Relaxed structures: AgInO2

In AgInO2, one In atom in 7 was replaced by V or Ta. All runs used one cell of 28 atoms, in which the atoms and the lattice relaxed.

V substituting for In in AgInO2 (R-3m), 1 in 7, spin-polarized, relaxed in r2SCAN (doubtful):
{"group": "R-3", "cell": {"a": 8.606, "c": 18.882}, "sites": [["Ag", "3b", 0, 0, 0.5], ["Ag", "18f", 0.0467, 0.8145, 0.1653], ["In", "18f", 0.0505, 0.8094, 0.6668], ["O", "6c", 0, 0, 0.3901], ["O", "18f", 0.0442, 0.8213, 0.0548], ["O", "18f", 0.0498, 0.8103, 0.2759], ["V", "3a", 0, 0, 0]]}

V substituting for In in AgInO2 (R-3m), 1 in 7, spin-polarized, relaxed in PBEsol:
{"group": "R-3", "cell": {"a": 8.576, "c": 18.837}, "sites": [["Ag", "3b", 0, 0, 0.5], ["Ag", "18f", 0.0436, 0.8165, 0.1653], ["In", "18f", 0.0509, 0.8095, 0.6666], ["O", "6c", 0, 0, 0.391], ["O", "18f", 0.0422, 0.8269, 0.0551], ["O", "18f", 0.0492, 0.8097, 0.2758], ["V", "3a", 0, 0, 0]]}

V substituting for In in AgInO2 (R-3m), 1 in 7, spin-polarized, relaxed in r2SCAN+D3(BJ)-ATM:
{"group": "R-3", "cell": {"a": 8.579, "c": 18.86}, "sites": [["Ag", "3a", 0, 0, 0], ["Ag", "18f", 0.0468, 0.2326, 0.6653], ["In", "18f", 0.0505, 0.2411, 0.1669], ["O", "6c", 0, 0, 0.1098], ["O", "18f", 0.0443, 0.2231, 0.5549], ["O", "18f", 0.0499, 0.2395, 0.7757], ["V", "3b", 0, 0, 0.5]]}

Ta substituting for In in AgInO2 (R-3m), 1 in 7, relaxed in r2SCAN:
{"group": "R-3", "cell": {"a": 8.663, "c": 19.376}, "sites": [["Ag", "3a", 0, 0, 0], ["Ag", "18f", 0.0399, 0.2256, 0.6673], ["In", "18f", 0.0463, 0.2361, 0.166], ["O", "6c", 0, 0, 0.1087], ["O", "18f", 0.0422, 0.2146, 0.5551], ["O", "18f", 0.0439, 0.2384, 0.7786], ["Ta", "3b", 0, 0, 0.5]]}

Ta substituting for In in AgInO2 (R-3m), 1 in 7, relaxed in PBEsol:
{"group": "R-3", "cell": {"a": 8.677, "c": 19.136}, "sites": [["Ag", "3b", 0, 0, 0.5], ["Ag", "18f", 0.0382, 0.8155, 0.1672], ["In", "18f", 0.0464, 0.8102, 0.666], ["O", "6c", 0, 0, 0.3919], ["O", "18f", 0.0417, 0.8279, 0.056], ["O", "18f", 0.0437, 0.8052, 0.2775], ["Ta", "3a", 0, 0, 0]]}

Ta substituting for In in AgInO2 (R-3m), 1 in 7, relaxed in r2SCAN+D3(BJ)-ATM:
{"group": "R-3", "cell": {"a": 8.635, "c": 19.352}, "sites": [["Ag", "3b", 0, 0, 0.5], ["Ag", "18f", 0.0406, 0.8137, 0.1673], ["In", "18f", 0.0463, 0.8103, 0.6661], ["O", "6c", 0, 0, 0.3914], ["O", "18f", 0.0423, 0.8273, 0.0551], ["O", "18f", 0.044, 0.8054, 0.2783], ["Ta", "3a", 0, 0, 0]]}
